ScMnFe3Co (R3m)

ScMnFe3Co was modelled from ScMnFe4 (F-43m) by replacing 25% of the Fe by Co in an ordered pattern.

The geometry is from r2SCAN (500 eV cutoff) under symmetry constraints. Values from PBEsol and the machine-learned potential MACE-MPA-0 follow a separate relaxation.

Computing times, on virtual CPUs of a shared AMD EPYC server
Method | k-points | One run
r2SCAN | 10×10×10 | 3 min on 1 CPU
PBEsol | 10×10×10 | 1.8 min on 1 CPU
r2SCAN+rVV10 | 10×10×10 | 1.8 min on 1 CPU
MACE-MPA-0 | n/a | under 1 s on 1 CPU
PBEsol+DMFT (w2dynamics) | 10×10×10 | not given
One run is the wall time to compute the 6-atom cell from scratch, at fixed geometry with those k-points, plus any analysis of its bands, orbitals and charges, which differs between methods. DMFT's k-points and times are for primitive cells, which can have fewer atoms, and one run covers its bands and all the iterations of its loop.

r2SCAN tends to overstate a metal's moments. The formation energy's elemental references include antiferromagnetic fcc Mn. The density of states is a broadened average over interpolated bands, and can be 20% or more from the value at the Fermi level itself. Bulk ScMnFe3Co was computed with parallel spins. At its relaxed geometry under PBEsol, one antiparallel start ends about 70 meV per magnetic atom higher, and no other order was tried.

The crystal is trigonal (R3m). Its primitive cell in extended XYZ format, in Å:
6
Lattice="0 3.4656 3.4656 3.4255 0.0401 3.4255 3.4656 3.4656 0" pbc="T T T"
Sc 3.423 0.042 3.423
Mn 5.168 5.229 5.168
Co 4.296 2.635 4.296
Fe 4.314 4.344 2.587
Fe 2.587 2.617 2.587
Fe 2.587 4.344 4.314

At 0 K, r2SCAN finds no imaginary vibration at the zone centre. Its r2SCAN energy of mixing from ScMnFe4 and ScMnCo4 in the F-43m structure is −65 meV/atom.

Property | Method and value
Formation energy (eV/atom) | r2SCAN gives −0.151, PBEsol gives −0.094, MACE-MPA-0 gives −0.092
Spin moment per atom (μB) | r2SCAN gives 2.00, PBEsol gives 1.66
Volume per atom (Å³) | r2SCAN gives 13.63, PBEsol gives 12.57, MACE-MPA-0 gives 13.47
Bulk modulus (GPa) | PBEsol gives 163, MACE-MPA-0 gives 125
Density of states within 0.4 eV of E_F (states/eV per atom) | r2SCAN gives 0.81, PBEsol gives 0.96
Shear modulus (GPa) | PBEsol gives 82, MACE-MPA-0 gives 61

It has no band gap in r2SCAN. Dynamical mean-field theory (PBEsol+DMFT in w2dynamics; U = 7.3 eV and J = 0.88 eV on Co d; U = 6.6 eV and J = 0.82 eV on Fe d; U = 6 eV and J = 0.76 eV on Mn d) describes the paramagnet at 600 K. Such results depend on U and J. The paramagnet is a metal whose carriers scatter off the localised d electrons of Mn, so no mass enhancement is given. It has unscreened d moments of up to 3.7 μB.